Relaxed structures: ZrN

One point defect at a time was put into strained ZrN: N vacancy; Zr vacancy. The perfect cell has 32 atoms. Its lattice was held, and the atoms relaxed.

ZrN (Cmcm), under +2.25% of biaxial strain in the (10-10) plane, relaxed in PBE (VASP):
{"group": "Cmcm", "cell": {"a": 3.266, "b": 5.465, "c": 5.619}, "sites": [["N", "4a", 0, 0, 0], ["Zr", "4c", 0, 0.3321, 0.25]]}

A neutral N vacancy in ZrN (Cmcm), under +2.25% of biaxial strain in the (10-10) plane, 32-atom cell, relaxed in PBE (VASP):
{"group": "C2/m", "cell": {"a": 10.929, "b": 13.063, "c": 7.838, "beta": 134.2}, "sites": [["N", "2b", 0, 0.5, 0], ["N", "4f", 0.25, 0.25, 0.5], ["N", "4g", 0, 0.2512, 0], ["N", "4h", 0, 0.1255, 0.5], ["N", "4h", 0, 0.3754, 0.5], ["N", "4i", 0.2438, 0, 0.4897], ["N", "8j", 0.2499, 0.3754, 0.0004], ["Zr", "4i", 0.2035, 0.5, 0.7442], ["Zr", "4i", 0.2069, 0, 0.7485], ["Zr", "8j", 0.0426, 0.3759, 0.2523], ["Zr", "8j", 0.0432, 0.1289, 0.2589], ["Zr", "8j", 0.2117, 0.2516, 0.7539]]}

A neutral Zr vacancy in ZrN (Cmcm), under +2.25% of biaxial strain in the (10-10) plane, 32-atom cell, relaxed in PBE (VASP):
{"group": "Fmm2", "cell": {"a": 11.238, "b": 13.063, "c": 10.929}, "sites": [["N", "8d", 0.1227, 0, 0.7548], ["N", "8d", 0.1309, 0, 0.2588], ["N", "16e", 0.1241, 0.2476, 0.2474], ["N", "16e", 0.1245, 0.1252, 0.5001], ["N", "16e", 0.129, 0.1336, 0.9959], ["Zr", "4a", 0, 0, 0.5852], ["Zr", "8b", 0.25, 0.25, 0.4123], ["Zr", "8c", 0, 0.1185, 0.331], ["Zr", "8c", 0, 0.1268, 0.8388], ["Zr", "8c", 0, 0.2487, 0.0815], ["Zr", "8d", 0.244, 0, 0.9212], ["Zr", "16e", 0.2461, 0.1225, 0.165]]}
